Relaxed structures: TiVN

In TiVN, every Ti atom was replaced by Zr, Mo or W. Each began in the structure of TiVN, and the atoms and the lattice relaxed within its symmetry.

TiVN (P3m1), relaxed in SOGGA (VASP):
{"group": "P3m1", "cell": {"a": 2.892, "c": 4.57}, "sites": [["N", "1a", 0, 0, 0.7401], ["Ti", "1b", "1/3", "2/3", 0.9996], ["V", "1c", "2/3", "1/3", 0.4991]]}

TiVN (P3m1), relaxed in WC (Quantum ESPRESSO):
{"group": "P3m1", "cell": {"a": 2.902, "c": 4.579}, "sites": [["N", "1a", 0, 0, 0.7401], ["Ti", "1b", "1/3", "2/3", 0.9999], ["V", "1c", "2/3", "1/3", 0.4987]]}

TiVN (P3m1), relaxed in r2SCAN+SOC (our DFT code):
{"group": "P3m1", "cell": {"a": 2.911, "c": 4.608}, "sites": [["N", "1a", 0, 0, 0.7409], ["Ti", "1b", "1/3", "2/3", 0.0009], ["V", "1c", "2/3", "1/3", 0.4971]]}

TiVN (P3m1), relaxed in HSE06 (our DFT code):
{"group": "P3m1", "cell": {"a": 2.891, "c": 4.576}, "sites": [["N", "1a", 0, 0, 0.7412], ["Ti", "1b", "1/3", "2/3", 0.0004], ["V", "1c", "2/3", "1/3", 0.4972]]}

TiVN (P3m1), relaxed in LDA (SIESTA):
{"group": "P3m1", "cell": {"a": 2.882, "c": 4.546}, "sites": [["N", "1a", 0, 0, 0.7402], ["Ti", "1b", "1/3", "2/3", 0.0005], ["V", "1c", "2/3", "1/3", 0.4981]]}

ZrVN (P3m1), relaxed in PBEsol (our DFT code):
{"group": "P3m1", "cell": {"a": 3.058, "c": 4.828}, "sites": [["N", "1a", 0, 0, 0.7218], ["V", "1c", "2/3", "1/3", 0.5132], ["Zr", "1b", "1/3", "2/3", 0.0038]]}

ZrVN (P3m1), relaxed in WC (Quantum ESPRESSO):
{"group": "P3m1", "cell": {"a": 3.063, "c": 4.833}, "sites": [["N", "1a", 0, 0, 0.7217], ["V", "1c", "2/3", "1/3", 0.5129], ["Zr", "1b", "1/3", "2/3", 0.0042]]}

ZrVN (P3m1), relaxed in r2SCAN+SOC (our DFT code):
{"group": "P3m1", "cell": {"a": 3.077, "c": 4.865}, "sites": [["N", "1a", 0, 0, 0.7226], ["V", "1c", "2/3", "1/3", 0.511], ["Zr", "1b", "1/3", "2/3", 0.0052]]}

ZrVN (P3m1), relaxed in HSE06 (our DFT code):
{"group": "P3m1", "cell": {"a": 3.054, "c": 4.838}, "sites": [["N", "1a", 0, 0, 0.722], ["V", "1c", "2/3", "1/3", 0.5116], ["Zr", "1b", "1/3", "2/3", 0.0052]]}

ZrVN (P3m1), relaxed in LDA (SIESTA):
{"group": "P3m1", "cell": {"a": 3.04, "c": 4.806}, "sites": [["N", "1a", 0, 0, 0.7211], ["V", "1c", "2/3", "1/3", 0.5124], ["Zr", "1b", "1/3", "2/3", 0.0053]]}

MoVN (P3m1), relaxed in r2SCAN (our DFT code):
{"group": "P3m1", "cell": {"a": 2.951, "c": 4.53}, "sites": [["Mo", "1b", "1/3", "2/3", 0.0069], ["N", "1a", 0, 0, 0.7261], ["V", "1c", "2/3", "1/3", 0.5058]]}

MoVN (P3m1), relaxed in PBEsol (our DFT code):
{"group": "P3m1", "cell": {"a": 2.946, "c": 4.475}, "sites": [["Mo", "1b", "1/3", "2/3", 0.0037], ["N", "1a", 0, 0, 0.7278], ["V", "1c", "2/3", "1/3", 0.5074]]}

MoVN (P3m1), relaxed in WC (Quantum ESPRESSO):
{"group": "P3m1", "cell": {"a": 2.951, "c": 4.484}, "sites": [["Mo", "1b", "1/3", "2/3", 0.0043], ["N", "1a", 0, 0, 0.7275], ["V", "1c", "2/3", "1/3", 0.5069]]}

MoVN (P3m1), relaxed in r2SCAN+SOC (our DFT code):
{"group": "P3m1", "cell": {"a": 2.95, "c": 4.53}, "sites": [["Mo", "1b", "1/3", "2/3", 0.0069], ["N", "1a", 0, 0, 0.7263], ["V", "1c", "2/3", "1/3", 0.5056]]}

MoVN (P3m1), relaxed in HSE06 (our DFT code):
{"group": "P3m1", "cell": {"a": 2.944, "c": 4.455}, "sites": [["Mo", "1b", "1/3", "2/3", 0.0049], ["N", "1a", 0, 0, 0.7247], ["V", "1c", "2/3", "1/3", 0.5092]]}

MoVN (P3m1), relaxed in LDA (SIESTA):
{"group": "P3m1", "cell": {"a": 2.931, "c": 4.464}, "sites": [["Mo", "1b", "1/3", "2/3", 0.0055], ["N", "1a", 0, 0, 0.7273], ["V", "1c", "2/3", "1/3", 0.506]]}

WVN (P3m1), relaxed in PBEsol (our DFT code):
{"group": "P3m1", "cell": {"a": 2.928, "c": 4.53}, "sites": [["N", "1a", 0, 0, 0.7296], ["V", "1c", "2/3", "1/3", 0.5009], ["W", "1b", "1/3", "2/3", 0.0082]]}

WVN (P3m1), relaxed in SOGGA (VASP):
{"group": "P3m1", "cell": {"a": 2.922, "c": 4.528}, "sites": [["N", "1a", 0, 0, 0.7296], ["V", "1c", "2/3", "1/3", 0.5007], ["W", "1b", "1/3", "2/3", 0.0085]]}

WVN (P3m1), relaxed in WC (Quantum ESPRESSO):
{"group": "P3m1", "cell": {"a": 2.934, "c": 4.544}, "sites": [["N", "1a", 0, 0, 0.7287], ["V", "1c", "2/3", "1/3", 0.5006], ["W", "1b", "1/3", "2/3", 0.0095]]}

WVN (P3m1), relaxed in r2SCAN+SOC (our DFT code):
{"group": "P3m1", "cell": {"a": 2.917, "c": 4.616}, "sites": [["N", "1a", 0, 0, 0.7303], ["V", "1c", "2/3", "1/3", 0.4968], ["W", "1b", "1/3", "2/3", 0.0117]]}

WVN (P3m1), relaxed in HSE06 (our DFT code):
{"group": "P3m1", "cell": {"a": 2.943, "c": 4.479}, "sites": [["N", "1a", 0, 0, 0.7256], ["V", "1c", "2/3", "1/3", 0.5062], ["W", "1b", "1/3", "2/3", 0.007]]}

WVN (P3m1), relaxed in LDA (SIESTA):
{"group": "P3m1", "cell": {"a": 2.91, "c": 4.521}, "sites": [["N", "1a", 0, 0, 0.7294], ["V", "1c", "2/3", "1/3", 0.4994], ["W", "1b", "1/3", "2/3", 0.0099]]}

MoVN (P3m1), held on the lattice of TiVN, relaxed in r2SCAN (our DFT code):
{"group": "P3m1", "cell": {"a": 2.911, "c": 4.608}, "sites": [["Mo", "1b", "1/3", "2/3", 0.0101], ["N", "1a", 0, 0, 0.7277], ["V", "1c", "2/3", "1/3", 0.5011]]}

MoVN (P3m1), held on the lattice of TiVN, relaxed in PBEsol (our DFT code):
{"group": "P3m1", "cell": {"a": 2.897, "c": 4.574}, "sites": [["Mo", "1b", "1/3", "2/3", 0.0072], ["N", "1a", 0, 0, 0.7289], ["V", "1c", "2/3", "1/3", 0.5028]]}

MoVN (P3m1), held on the lattice of TiVN, relaxed in WC (Quantum ESPRESSO):
{"group": "P3m1", "cell": {"a": 2.902, "c": 4.579}, "sites": [["Mo", "1b", "1/3", "2/3", 0.0079], ["N", "1a", 0, 0, 0.7286], ["V", "1c", "2/3", "1/3", 0.5023]]}

MoVN (P3m1), held on the lattice of TiVN, relaxed in r2SCAN+SOC (our DFT code):
{"group": "P3m1", "cell": {"a": 2.911, "c": 4.608}, "sites": [["Mo", "1b", "1/3", "2/3", 0.0099], ["N", "1a", 0, 0, 0.7276], ["V", "1c", "2/3", "1/3", 0.5013]]}

MoVN (P3m1), held on the lattice of TiVN, relaxed in HSE06 (our DFT code):
{"group": "P3m1", "cell": {"a": 2.891, "c": 4.576}, "sites": [["Mo", "1b", "1/3", "2/3", 0.0081], ["N", "1a", 0, 0, 0.726], ["V", "1c", "2/3", "1/3", 0.5047]]}

MoVN (P3m1), held on the lattice of TiVN, relaxed in LDA (SIESTA):
{"group": "P3m1", "cell": {"a": 2.882, "c": 4.545}, "sites": [["Mo", "1b", "1/3", "2/3", 0.0092], ["N", "1a", 0, 0, 0.7284], ["V", "1c", "2/3", "1/3", 0.5012]]}
